Orthorhombic Na3SbAs2I2 from first principles

The starting structure is that of Na3SbSe4 (I-43m), with Se replaced by equal parts of As and I in one ordered arrangement.

How was it computed?
PBEsol: plane-wave DFT (VASP), gave the structure
PET-OMAD-S: machine-learned potential, relaxed for itself

Computing times, on virtual CPUs of a shared server
Method | k-points | One run
PBEsol (VASP) | 7×7×7 | 3.4 min on 1 CPU
r2SCAN+D3(BJ) (VASP) | 7×7×7 | 10 min on 2 CPUs
PET-OMAD-S | n/a | under 1 s on 1 CPU
One run is the wall time to compute the 8-atom cell from scratch, at fixed geometry with those k-points, plus any analysis of its bands, orbitals and charges, which differs between methods.

The formation energy's elemental references include the I2 molecule.

What does the calculation predict?
Property | Method and value
Formation energy (eV/atom) | PBEsol gives −0.438, PET-OMAD-S gives −0.416
Volume per atom (Å³) | PBEsol gives 29.64, PET-OMAD-S gives 29.01
Highest TO phonon at Γ (cm⁻¹) | PBEsol gives 262, PET-OMAD-S gives 259

It has no band gap in PBEsol.

What is known of its stability?
At 0 K, PBEsol finds it unstable, with imaginary vibration at the zone centre (down to 104i cm⁻¹).

Where are the atoms?
The crystal is orthorhombic (Fmm2). Its primitive cell in fractional coordinates:
a, b, c = 7.38, 6.25, 8.211 Å; α, β, γ = 59.55°, 46.89°, 73.56°
Na 0.9964 0.9964 0.5036
Na 0.4964 0.4964 0.0036
Na 0.4854 0.4854 0.5146
As 0.5716 0.0097 0.4284
As 0.0097 0.5716 0.9903
Sb 0.9403 0.9403 0.0597
I 0.0507 0.4497 0.5503
I 0.4497 0.0507 0.9493